Crystal record: Y3LiAl2 (P4/mmm)

This crystal was built from Sc3CuAl2 (P4/mmm) by replacing Cu by Li, then replacing Sc by Y.

Structure relaxed by r2SCAN in a DFT program. Relaxed separately: PBEsol, the machine-learned potential PET-MAD-S 1.6 and the hybrid HSE06.

Computing times, on virtual CPUs of a shared AMD EPYC server
Method | k-points | One run
r2SCAN | 12×12×4 | 58 s on 1 CPU
PBEsol | 12×12×4 | 36 s on 1 CPU
PBE0 | 5×5×2 | 38 s on 1 CPU
HSE06 | 11×11×4 | 39 s on 6 CPUs
PET-MAD-S 1.6 | n/a | under 1 s on 1 CPU
One run is the wall time to compute the 6-atom cell from scratch, at fixed geometry with those k-points, plus any analysis of its bands, orbitals and charges, which differs between methods. Semilocal runs correct the energies, forces and stresses of PBE0 for a coarse k-mesh, and a single run's time leaves them out.

The crystal is tetragonal (P4/mmm). Its primitive cell in extended XYZ format, in Å:
6
Lattice="3.5881 0 0 0 3.5881 0 0 0 11.3154" pbc="T T T"
Al 1.794 1.794 1.859
Al 1.794 1.794 9.457
Y 0 0 0
Y 0 0 3.608
Y 0 0 7.707
Li 1.794 1.794 5.658

Property | r2SCAN | PBEsol | PET-MAD-S 1.6 | HSE06
Formation energy (eV/atom) | −0.311 | −0.286 | −0.297 | −0.342
Volume per atom (Å³) | 24.28 | 23.42 | 24.36 | 24.18
Bulk modulus (GPa) | n/a | 48 | 43 | 48
Shear modulus (GPa) | n/a | 31 | 31 | 36
Debye temperature from elasticity (K) | n/a | 327 | 326 | 352
Highest TO phonon at Γ (cm⁻¹) | 306 | 305 | 318 | 302

It has no band gap in r2SCAN.

At 0 K, r2SCAN finds no imaginary vibration at the zone centre.